Relaxed structures: BaCaGa2Bi2

A uniaxial stress strained BaCaGa2Bi2 along [100]. Positive strain is tensile. Indices refer to the conventional cell of the ordered crystal (P2/m). The atoms and the rest of the lattice relaxed, so that the only stress is the imposed one.

BaCaGa2Bi2 (P2/m), -1.2% uniaxial strain along [100], relaxed in PBEsol (GPAW):
{"group": "P2/m", "cell": {"a": 4.49, "b": 4.46, "c": 9.025, "beta": 92.0}, "sites": [["Ba", "1a", 0, 0, 0], ["Bi", "2n", 0.4792, 0.5, 0.7949], ["Ca", "1f", 0, 0.5, 0.5], ["Ga", "2m", 0.3873, 0, 0.3706]]}

BaCaGa2Bi2 (P2/m), +1.2% uniaxial strain along [100], relaxed in PBEsol (GPAW):
{"group": "P2/m", "cell": {"a": 4.599, "b": 4.44, "c": 8.986, "beta": 92.04}, "sites": [["Ba", "1a", 0, 0, 0], ["Bi", "2n", 0.4794, 0.5, 0.7958], ["Ca", "1f", 0, 0.5, 0.5], ["Ga", "2m", 0.3879, 0, 0.3709]]}

BaCaGa2Bi2 (P2/m), +2.4% uniaxial strain along [100], relaxed in PBEsol (GPAW):
{"group": "P2/m", "cell": {"a": 4.653, "b": 4.43, "c": 8.966, "beta": 92.09}, "sites": [["Ba", "1a", 0, 0, 0], ["Bi", "2n", 0.4792, 0.5, 0.7964], ["Ca", "1f", 0, 0.5, 0.5], ["Ga", "2m", 0.3879, 0, 0.371]]}

BaCaGa2Bi2 (P2/m), +2.4% uniaxial strain along [100], other dimensions held, relaxed in PBEsol (GPAW):
{"group": "P2/m", "cell": {"a": 4.653, "b": 4.451, "c": 9.005, "beta": 92.06}, "sites": [["Ba", "1a", 0, 0, 0], ["Bi", "2n", 0.4803, 0.5, 0.7957], ["Ca", "1f", 0, 0.5, 0.5], ["Ga", "2m", 0.3883, 0, 0.3711]]}
